Crystal record: CsIrS2 (R3m)

The starting structure is a calculated one from the Alexandria database (agm005113827).

The geometry is from r2SCAN (VASP, 450 eV cutoff) under symmetry constraints. Single-point runs followed with the hybrid HSE06 (Quantum ESPRESSO).

Computing times, on virtual CPUs of a shared AMD EPYC server
Method | k-points | One run
r2SCAN (VASP) | 9×9×9 | not given
GLLB-SC (GPAW) | 9×9×9 | 3.9 min on 2 CPUs
TASK (VASP) | 9×9×9 | not given
HSE06 (Quantum ESPRESSO) | 5×5×5 | not given
RPA@r2SCAN (VASP) | n/a | not given
One run is the wall time to compute the 4-atom cell from scratch, at fixed geometry with those k-points, plus any analysis of its bands, orbitals and charges, which differs between methods. The RPA's time for a cell covers about twenty starts of its program, on the primitive cell and several k-meshes, which count as one run.

The HSE06 k-mesh misses a band edge, which was reached by a step of 0.12 eV along the r2SCAN bands. Spin-orbit coupling is left out of the properties listed below, though the crystal holds Ir. The formation energy's elemental references include the S8 molecule. For the thermal conductivity, force constants were fitted to randomly displaced supercells, with k-meshes of their own, for the phonons' Boltzmann equation with three-phonon, four-phonon and isotope scattering. The crystal is perfect, ordered and at its 0 K volume, and conduction and scattering by electrons are left out. With r2SCAN or PBEsol, half of about 90 measured crystals came within a fifth and nine in ten within a factor of 2, not counting the softest and most anharmonic, for which no value is given. Where no program gave Born charges under r2SCAN, PBEsol's were used, which in eleven tests changed a value by up to 4%. A learned potential lacks long-range dipole forces, and is typically 10 to 25% from DFT.

The crystal is trigonal (R3m). Its primitive cell in extended XYZ format, in Å:
4
Lattice="-1.8774 3.2517 0 1.8774 3.2517 0 -1.8774 -1.0839 -7.415" pbc="T T T"
S -1.877 1.084 -4.877
S 0 2.168 -2.683
Cs -1.877 3.252 -0.008
Ir -1.877 3.252 -3.797

Method | Band gap (eV) | Formation energy (eV/atom) | Volume per atom (Å³) | Mean lattice thermal conductivity at 300 K (W/(m K))
r2SCAN | 1.57 | −0.805 | 22.63 | 12.4
HSE06 | 2.35 | n/a | n/a | n/a

In r2SCAN the gap is indirect; the valence edge is mainly Ir d and S p. The machine-learned potential PET-OMAD-S disagrees on the mean lattice thermal conductivity at 300 K, giving 8.8 W/(m K). The hybrid DD-r2SCANH in the program VASP has no result, as it needs a permittivity, and no sound one was reached.

At 0 K, r2SCAN finds no imaginary vibration at the zone centre. The RPA's numerical error is about 5 meV per atom in a crystal with a clear gap and 15 in one without, or at times three times that, so it doesn't resolve smaller differences. In RPA@r2SCAN (VASP), at the r2SCAN geometry, this crystal's formation energy from the elements is −0.854 eV/atom.